Cubic MgCdIn4Se8 from first principles

The starting structure is that of Lu2CdS4 (Fd-3m), with Lu replaced by In and S replaced by Se and half of the Cd replaced by Mg in one ordered arrangement.

How was it computed?
We optimised the atoms and lattice with plane-wave r2SCAN in VASP, keeping the symmetry. We then ran the hybrid HSE06@PBE (GPAW) on the result. For comparison we relaxed it with PBE (VASP).

Computing times, on virtual CPUs of a shared server
Method | k-points | One run
r2SCAN (VASP) | 5×5×5 | not given
r2SCAN (GPAW) | 5×5×5 | 22 min on 8 CPUs
PBE (VASP) | 5×5×5 | not given
rSCAN (GPAW) | 5×5×5 | 24 min on 8 CPUs
HSE06@PBE (GPAW) | 3×3×3 | 3 min on 6 CPUs
One run is the wall time to compute the 14-atom cell from scratch, at fixed geometry with those k-points, plus any analysis of its bands, orbitals and charges, which differs between methods.

Where are the atoms?
The crystal is cubic (F-43m). Its primitive cell in POSCAR format:
MgCdIn4Se8
1.0
0 5.6959 5.6959
5.6959 0 5.6959
5.6959 5.6959 0
Mg Se Cd In
1 8 1 4
Direct
0.75 0.75 0.75
0.1342 0.5973 0.1342
0.6179 0.6179 0.1464
0.6179 0.6179 0.6179
0.1464 0.6179 0.6179
0.1342 0.1342 0.1342
0.5973 0.1342 0.1342
0.6179 0.1464 0.6179
0.1342 0.1342 0.5973
0 0 0
0.3755 0.3755 0.8734
0.3755 0.8734 0.3755
0.8734 0.3755 0.3755
0.3755 0.3755 0.3755

What does the calculation predict?
Property | r2SCAN | HSE06@PBE | PBE
Band gap (eV) | 1.06 | 1.24 | 0.33
Formation energy (eV/atom) | −0.811 | n/a | −0.625
Volume per atom (Å³) | 26.40 | n/a | 27.27
Harmonic-mean electron mass (m_e) | 0.094 | n/a | 0.051
Harmonic-mean hole mass (m_e) | 0.88 | n/a | 0.89

In r2SCAN the gap is indirect; the valence edge is mainly Se p; the conduction edge is mainly In s and Se s.

What is known of its stability?
At 0 K, the machine-learned potential PET-OMAD-S finds no imaginary vibration at the zone centre.